Relaxed structures: TiMoN

Biaxial strain was applied to TiMoN in the (001) plane. Positive strain is tensile. The atoms and the rest of the lattice relaxed, so that the only stress is the imposed one.

TiMoN (I41md), -1.6% biaxial strain in the (001) plane, relaxed in PBE (VASP):
{"group": "I4_1md", "cell": {"a": 4.162, "c": 8.414}, "sites": [["Mo", "4a", 0, 0, 0.0048], ["N", "4a", 0, 0, 0.2512], ["Ti", "4a", 0, 0, 0.494]]}

TiMoN (I41md), -0.8% biaxial strain in the (001) plane, relaxed in PBE (VASP):
{"group": "I4_1md", "cell": {"a": 4.196, "c": 8.31}, "sites": [["Mo", "4a", 0, 0, 0.0018], ["N", "4a", 0, 0, 0.2512], ["Ti", "4a", 0, 0, 0.4969]]}

TiMoN (I41md), +0.8% biaxial strain in the (001) plane, relaxed in PBE (VASP):
{"group": "I4_1md", "cell": {"a": 4.263, "c": 8.095}, "sites": [["Mo", "4a", 0, 0, 0.9951], ["N", "4a", 0, 0, 0.2511], ["Ti", "4a", 0, 0, 0.5038]]}

TiMoN (I41md), +1.6% biaxial strain in the (001) plane, relaxed in PBE (VASP):
{"group": "I4_1md", "cell": {"a": 4.297, "c": 8.018}, "sites": [["Mo", "4a", 0, 0, 0.993], ["N", "4a", 0, 0, 0.2511], ["Ti", "4a", 0, 0, 0.5058]]}

TiMoN (I41md), +1.6% biaxial strain in the (001) plane, other dimensions held, relaxed in PBE (VASP):
{"group": "I4_1md", "cell": {"a": 4.297, "c": 8.184}, "sites": [["Mo", "4a", 0, 0, 0.9987], ["N", "4a", 0, 0, 0.2513], ["Ti", "4a", 0, 0, 0.5]]}
